Crystal record: Ga2Al3BSb4As2 (Cm)

This crystal was derived from Ga2Al3BAs6 (Cm; itself made from AlAs by substitution) by replacing 66.7% of the As by Sb in an ordered pattern.

The geometry is from r2SCAN (VASP, 520 eV cutoff) under symmetry constraints. Single-point runs followed with the hybrid HSE06 (VASP). Values from PBEsol (GPAW) follow a separate relaxation.

Computing times, on virtual CPUs of a shared Intel Xeon server
Method | k-points | One run
r2SCAN (VASP) | 6×4×6 | not given
r2SCAN (GPAW) | 6×4×6 | 13 min on 8 CPUs
PBEsol (GPAW) | 6×4×6 | 4.4 min on 8 CPUs
TASK (GPAW) | 6×4×6 | 13 min on 8 CPUs
B3LYP (VASP) | 3×2×3 | not given
HSE06 (VASP) | 3×2×3 | not given
One run is the wall time to compute the 12-atom cell from scratch, at fixed geometry with those k-points, plus any analysis of its bands, orbitals and charges, which differs between methods.

Spin-orbit coupling is left out of the properties listed below, though the crystal holds Sb.

data_Ga2Al3BSb4As2
_symmetry_space_group_name_H-M 'Cm'
_symmetry_Int_Tables_number 8
_cell_length_a 21.417
_cell_length_b 4.136
_cell_length_c 7.206
_cell_angle_alpha 90
_cell_angle_beta 109.14
_cell_angle_gamma 90
loop_
_atom_site_label
_atom_site_fract_x
_atom_site_fract_y
_atom_site_fract_z
B1 0.0047 0 0.0207
Al1 0.3346 0 0.6737
Al2 0.6606 0 0.308
Al3 0.4966 0 0.479
Ga1 0.8449 0 0.163
Ga2 0.1584 0 0.8542
Sb1 0.4667 0 0.8293
Sb2 0.7936 0 0.445
As1 0.1103 0 0.1221
As2 0.9661 0 0.2654
Sb3 0.2882 0 0.9639
Sb4 0.6252 0 0.6257

At 0 K, the machine-learned potential MACE-MPA-0 finds no imaginary vibration in a supercell of 24 atoms. Its r2SCAN energy of mixing from Ga2Al3BAs6 and Ga2Al3BSb6 in the Cm structure is +27 meV/atom.

Method | Band gap (eV) | Formation energy (eV/atom) | Volume per atom (Å³) | Harmonic-mean electron mass (m_e)
r2SCAN | 0.39 | −0.143 | 25.13 | 0.178
HSE06 | 0.80 | n/a | n/a | n/a
PBEsol | 0.17 | −0.032 | 24.84 | n/a

In r2SCAN the gap is direct; the valence edge is mainly Sb p. The hybrid B3LYP in the program VASP disagrees on the band gap, giving 1.25 eV.